Relaxed structures: Si7C5Ge2

The amount of Bi in Si7C5Ge2 was varied, by putting it in place of one Si atom (site 4 of 4) in cells of 28 and 14 atoms. In each cell the atoms and the lattice relaxed.

Si7C5Ge2 (I-4m2), relaxed in PBEsol (VASP):
{"group": "I-4m2", "cell": {"a": 3.222, "c": 34.155}, "sites": [["C", "2a", 0, 0, 0], ["C", "4e", 0, 0, 0.2808], ["C", "4e", 0, 0, 0.4384], ["Ge", "4e", 0, 0, 0.1403], ["Si", "2c", 0, 0.5, 0.25], ["Si", "4f", 0, 0.5, 0.0911], ["Si", "4f", 0, 0.5, 0.5309], ["Si", "4f", 0, 0.5, 0.6895]]}

Si7C5Ge2 (I-4m2), relaxed in LDA (SIESTA):
{"group": "I-4m2", "cell": {"a": 3.211, "c": 34.063}, "sites": [["C", "2b", 0, 0, 0.5], ["C", "4e", 0, 0, 0.0616], ["C", "4e", 0, 0, 0.2192], ["Ge", "4e", 0, 0, 0.3597], ["Si", "2d", 0, 0.5, 0.75], ["Si", "4f", 0, 0.5, 0.0309], ["Si", "4f", 0, 0.5, 0.1894], ["Si", "4f", 0, 0.5, 0.5912]]}

Bi substituting for Si (site 4 of 4) in Si7C5Ge2 (I-4m2), 7.14% Bi, relaxed in r2SCAN (VASP):
{"group": "C222", "cell": {"a": 4.704, "b": 33.967, "c": 4.704}, "sites": [["Bi", "2c", 0, 0.5, 0.5], ["C", "4k", 0.25, 0.25, 0.7483], ["C", "8l", 0.2093, 0.0379, 0.2092], ["C", "8l", 0.2479, 0.1898, 0.2476], ["Ge", "8l", 0.241, 0.387, 0.7408], ["Si", "2a", 0, 0, 0], ["Si", "4g", 0, 0.1584, 0], ["Si", "4g", 0, 0.2802, 0], ["Si", "4g", 0, 0.4336, 0], ["Si", "4h", 0, 0.0664, 0.5], ["Si", "4h", 0, 0.2197, 0.5], ["Si", "4h", 0, 0.3391, 0.5]]}

Bi substituting for Si (site 4 of 4) in Si7C5Ge2 (I-4m2), 7.14% Bi, relaxed in PBEsol (VASP):
{"group": "C222", "cell": {"a": 4.668, "b": 34.274, "c": 4.669}, "sites": [["Bi", "2c", 0, 0.5, 0.5], ["C", "4k", 0.25, 0.25, 0.7481], ["C", "8l", 0.2081, 0.0381, 0.208], ["C", "8l", 0.2475, 0.1901, 0.2472], ["Ge", "8l", 0.2401, 0.3868, 0.7401], ["Si", "2a", 0, 0, 0], ["Si", "4g", 0, 0.1595, 0], ["Si", "4g", 0, 0.28, 0], ["Si", "4g", 0, 0.4344, 0], ["Si", "4h", 0, 0.0656, 0.5], ["Si", "4h", 0, 0.2199, 0.5], ["Si", "4h", 0, 0.3379, 0.5]]}

Bi substituting for Si (site 4 of 4) in Si7C5Ge2 (I-4m2), 14.3% Bi, relaxed in r2SCAN (VASP):
14
Lattice="0 -3.1727 0 -3.1727 0 0 1.5863 -1.5863 -19.7331" pbc="T T T"
Si -1.586 -3.173 -18.665
C 0 -3.173 -17.601
Si 0 -1.586 -16.543
Ge -1.586 -1.586 -14.757
Si -1.586 -3.173 -12.879
C 0 -3.173 -12.084
Bi 0 -1.586 -9.867
C -1.586 -1.586 -7.649
Si -1.586 -3.173 -6.854
Ge 0 -3.173 -4.976
Si 0 -1.586 -3.191
C -1.586 -1.586 -2.132
Si -1.586 -3.173 -1.068
C 0 0 0

Bi substituting for Si (site 4 of 4) in Si7C5Ge2 (I-4m2), 14.3% Bi, relaxed in PBEsol (VASP):
14
Lattice="0 -3.1624 0 -3.1624 0 0 1.5812 -1.5812 -19.7372" pbc="T T T"
Si -1.581 -3.162 -18.667
C 0 -3.162 -17.599
Si 0 -1.581 -16.547
Ge -1.581 -1.581 -14.731
Si -1.581 -3.162 -12.834
C 0 -3.162 -12.02
Bi 0 -1.581 -9.869
C -1.581 -1.581 -7.717
Si -1.581 -3.162 -6.904
Ge 0 -3.162 -5.006
Si 0 -1.581 -3.19
C -1.581 -1.581 -2.138
Si -1.581 -3.162 -1.07
C 0 0 0

Bi substituting for Si (site 4 of 4) in Si7C5Ge2 (I-4m2), 14.3% Bi, relaxed in LDA (SIESTA):
14
Lattice="0 -3.1557 0 -3.1557 0 0 1.5778 -1.5778 -19.7158" pbc="T T T"
Si -1.578 -3.156 -18.649
C 0 -3.156 -17.585
Si 0 -1.578 -16.535
Ge -1.578 -1.578 -14.733
Si -1.578 -3.156 -12.856
C 0 -3.156 -12.034
Bi 0 -1.578 -9.858
C -1.578 -1.578 -7.682
Si -1.578 -3.156 -6.86
Ge 0 -3.156 -4.983
Si 0 -1.578 -3.18
C -1.578 -1.578 -2.131
Si -1.578 -3.156 -1.066
C 0 0 0
